Relaxed structures: Y6GaTe5

Films of Y6GaTe5 with (010) faces were cut to different thicknesses. Each has the bulk's composition, and bare surfaces. Indices refer to the conventional cell of the ordered crystal (C2/m). The in-plane lattice was held at the bulk's, and all atoms relaxed.

Y6GaTe5 (C2/m), relaxed in PBEsol:
{"group": "C2/m", "cell": {"a": 7.443, "b": 12.803, "c": 7.411, "beta": 109.4}, "sites": [["Ga", "2a", 0, 0, 0], ["Te", "2d", 0, 0.5, 0.5], ["Te", "4g", 0, 0.336, 0], ["Te", "4h", 0, 0.176, 0.5], ["Y", "4i", 0.2277, 0, 0.7583], ["Y", "8j", 0.2325, 0.1562, 0.2335]]}

Y6GaTe5 (C2/m), relaxed in r2SCAN+D3(BJ)-ATM:
{"group": "C2/m", "cell": {"a": 7.517, "b": 12.95, "c": 7.492, "beta": 109.46}, "sites": [["Ga", "2a", 0, 0, 0], ["Te", "2d", 0, 0.5, 0.5], ["Te", "4g", 0, 0.3355, 0], ["Te", "4h", 0, 0.1754, 0.5], ["Y", "4i", 0.2263, 0, 0.7614], ["Y", "8j", 0.2309, 0.1548, 0.2322]]}

The (010) surface of Y6GaTe5 (C2/m), 6.4 Å film, relaxed in r2SCAN:
12
Lattice="7.5278 -0.0019 0 -2.5155 7.121 0 0 0 17.5083" pbc="T T F"
Te 0 0 6.463
Te 2.506 3.56 6.462
Y 5.1 1.898 6.889
Y -0.088 5.221 6.889
Te 3.764 -0.001 8.754
Y 1.133 1.866 8.754
Ga -1.258 3.56 8.754
Y 3.879 5.253 8.754
Y 5.1 1.898 10.619
Y -0.088 5.221 10.619
Te 0 0 11.045
Te 2.506 3.56 11.047

The (010) surface of Y6GaTe5 (C2/m), 6.4 Å film, relaxed in PBEsol:
12
Lattice="7.4109 0.0015 0 -2.4732 7.0194 0 0 0 17.5083" pbc="T T F"
Te 0 0 6.483
Te 2.469 3.51 6.481
Y 5.015 1.863 6.895
Y -0.077 5.158 6.895
Te 3.705 0.001 8.754
Y 1.138 1.825 8.754
Ga -1.237 3.51 8.754
Y 3.8 5.196 8.754
Y 5.015 1.863 10.613
Y -0.077 5.158 10.613
Te 0 0 11.025
Te 2.469 3.51 11.028

The (010) surface of Y6GaTe5 (C2/m), 6.4 Å film, relaxed in r2SCAN+D3(BJ)-ATM:
12
Lattice="7.492 -0.0012 0 -2.5029 7.0892 0 0 0 17.5083" pbc="T T F"
Te 0 0 6.461
Te 2.495 3.544 6.459
Y 5.076 1.889 6.886
Y -0.087 5.199 6.886
Te 3.746 -0.001 8.754
Y 1.132 1.855 8.754
Ga -1.251 3.545 8.754
Y 3.858 5.233 8.754
Y 5.076 1.889 10.623
Y -0.087 5.199 10.623
Te 0 0 11.047
Te 2.495 3.544 11.049

The (010) surface of Y6GaTe5 (C2/m), 12.8 Å film, relaxed in r2SCAN:
24
Lattice="7.5278 -0.0019 0 -2.5155 7.121 0 0 0 23.9113" pbc="T T F"
Te 0 0 6.373
Te 2.506 3.56 6.358
Y 5.123 1.924 6.896
Y -0.111 5.195 6.896
Y 1.116 1.9 8.602
Y 3.896 5.219 8.602
Te 3.764 -0.001 8.728
Ga -1.258 3.56 8.784
Te 0 0 10.813
Y 5.088 1.901 10.779
Y -0.076 5.218 10.779
Te 2.506 3.56 10.923
Te 3.764 -0.001 12.988
Y 1.182 1.658 13.132
Te -1.258 3.56 13.098
Y 3.831 5.461 13.132
Ga 0 0 15.127
Te 2.506 3.56 15.184
Y 5.154 1.658 15.309
Y -0.142 5.461 15.309
Y 1.147 1.634 17.015
Y 3.865 5.485 17.015
Te -1.258 3.56 17.538
Te 3.764 -0.001 17.554

The (010) surface of Y6GaTe5 (C2/m), 12.8 Å film, relaxed in PBEsol:
24
Lattice="7.4109 0.0015 0 -2.4732 7.0194 0 0 0 23.9113" pbc="T T F"
Te 0 0 6.443
Te 2.469 3.51 6.42
Y 5.038 1.892 6.957
Y -0.1 5.129 6.957
Y 1.125 1.861 8.657
Y 3.813 5.16 8.657
Te 3.705 0.001 8.786
Ga -1.237 3.51 8.842
Te 0 0 10.818
Y 5.001 1.86 10.829
Y -0.063 5.161 10.829
Te 2.469 3.51 10.932
Te 3.705 0.001 12.979
Y 1.173 1.651 13.082
Te -1.237 3.51 13.093
Y 3.764 5.37 13.082
Ga 0 0 15.069
Te 2.469 3.51 15.125
Y 5.05 1.65 15.254
Y -0.112 5.371 15.254
Y 1.137 1.62 16.954
Y 3.801 5.401 16.954
Te 3.705 0.001 17.491
Te -1.237 3.51 17.469

The (010) surface of Y6GaTe5 (C2/m), 12.8 Å film, relaxed in r2SCAN+D3(BJ)-ATM:
24
Lattice="7.492 -0.0012 0 -2.5029 7.0892 0 0 0 23.9113" pbc="T T F"
Te 0 0 6.385
Te 2.495 3.544 6.367
Y 5.097 1.915 6.906
Y -0.108 5.173 6.906
Y 1.117 1.89 8.617
Y 3.872 5.198 8.617
Te 3.746 -0.001 8.742
Ga -1.251 3.545 8.796
Te 0 0 10.816
Y 5.064 1.891 10.787
Y -0.074 5.197 10.787
Te 2.495 3.544 10.928
Te 3.746 -0.001 12.983
Y 1.177 1.653 13.124
Te -1.251 3.545 13.095
Y 3.812 5.435 13.124
Ga 0 0 15.116
Te 2.495 3.544 15.169
Y 5.124 1.654 15.294
Y -0.135 5.434 15.294
Y 1.143 1.629 17.005
Y 3.846 5.459 17.005
Te 3.746 -0.001 17.544
Te -1.251 3.545 17.527

The (010) surface of Y6GaTe5 (C2/m), 19.2 Å film, relaxed in r2SCAN:
36
Lattice="7.5278 -0.0019 0 -2.5155 7.121 0 0 0 30.3143" pbc="T T F"
Te 0 0 6.329
Te 2.506 3.56 6.305
Y 5.123 1.925 6.834
Y -0.11 5.194 6.834
Y 1.116 1.907 8.551
Y 3.897 5.212 8.551
Te 3.764 -0.001 8.66
Ga -1.258 3.56 8.719
Y 5.09 1.902 10.7
Y -0.078 5.217 10.7
Te 0 0 10.773
Te 2.506 3.56 10.899
Te 3.764 -0.001 12.902
Te -1.258 3.56 13.021
Y 1.165 1.64 13.124
Y 3.848 5.479 13.124
Ga 0 0 15.157
Y 5.176 1.616 15.157
Te 2.506 3.56 15.157
Y -0.164 5.503 15.157
Y 1.165 1.64 17.19
Y 3.848 5.479 17.19
Te -1.258 3.56 17.293
Te 3.764 -0.001 17.412
Te 2.506 3.56 19.415
Te 0 0 19.542
Y 5.09 1.902 19.615
Y -0.078 5.217 19.615
Ga -1.258 3.56 21.595
Te 3.764 -0.001 21.654
Y 1.116 1.907 21.764
Y 3.897 5.212 21.764
Y 5.123 1.925 23.48
Y -0.11 5.194 23.48
Te 0 0 23.985
Te 2.506 3.56 24.009

The (010) surface of Y6GaTe5 (C2/m), 19.2 Å film, relaxed in PBEsol:
36
Lattice="7.4109 0.0015 0 -2.4732 7.0194 0 0 0 30.3143" pbc="T T F"
Te 2.469 3.51 6.421
Te 0 0 6.455
Y 5.037 1.892 6.945
Y -0.099 5.129 6.945
Y 1.126 1.869 8.664
Y 3.812 5.152 8.664
Te 3.705 0.001 8.768
Ga -1.237 3.51 8.824
Te 0 0 10.832
Y 5.004 1.861 10.796
Y -0.066 5.16 10.796
Te 2.469 3.51 10.968
Te 3.705 0.001 12.933
Y 1.156 1.631 13.133
Te -1.237 3.51 13.062
Y 3.782 5.39 13.133
Ga 0 0 15.157
Y 5.066 1.607 15.157
Te 2.469 3.51 15.157
Y -0.128 5.414 15.157
Y 1.156 1.631 17.181
Y 3.782 5.39 17.181
Te -1.237 3.51 17.252
Te 3.705 0.001 17.381
Te 2.469 3.51 19.346
Te 0 0 19.482
Y 5.004 1.861 19.519
Y -0.066 5.16 19.519
Te 3.705 0.001 21.546
Ga -1.237 3.51 21.49
Y 1.126 1.869 21.65
Y 3.812 5.152 21.65
Y 5.037 1.892 23.37
Y -0.099 5.129 23.37
Te 0 0 23.859
Te 2.469 3.51 23.893

The (010) surface of Y6GaTe5 (C2/m), 19.2 Å film, relaxed in r2SCAN+D3(BJ)-ATM:
36
Lattice="7.492 -0.0012 0 -2.5029 7.0892 0 0 0 30.3143" pbc="T T F"
Te 2.495 3.544 6.33
Te 0 0 6.357
Y 5.097 1.916 6.859
Y -0.108 5.172 6.859
Y 1.116 1.897 8.581
Y 3.873 5.191 8.581
Te 3.746 -0.001 8.689
Ga -1.251 3.545 8.745
Y 5.065 1.892 10.723
Y -0.076 5.196 10.723
Te 0 0 10.791
Te 2.495 3.544 10.92
Te 3.746 -0.001 12.91
Te -1.251 3.545 13.032
Y 1.161 1.635 13.13
Y 3.829 5.453 13.13
Ga 0 0 15.157
Y 5.145 1.611 15.157
Te 2.495 3.544 15.157
Y -0.156 5.477 15.157
Y 1.161 1.635 17.185
Y 3.829 5.453 17.185
Te -1.251 3.545 17.282
Te 3.746 -0.001 17.404
Te 2.495 3.544 19.395
Te 0 0 19.524
Y 5.065 1.892 19.591
Y -0.076 5.196 19.591
Te 3.746 -0.001 21.625
Ga -1.251 3.545 21.569
Y 1.116 1.897 21.733
Y 3.873 5.191 21.733
Y 5.097 1.916 23.455
Y -0.108 5.172 23.455
Te 0 0 23.957
Te 2.495 3.544 23.984
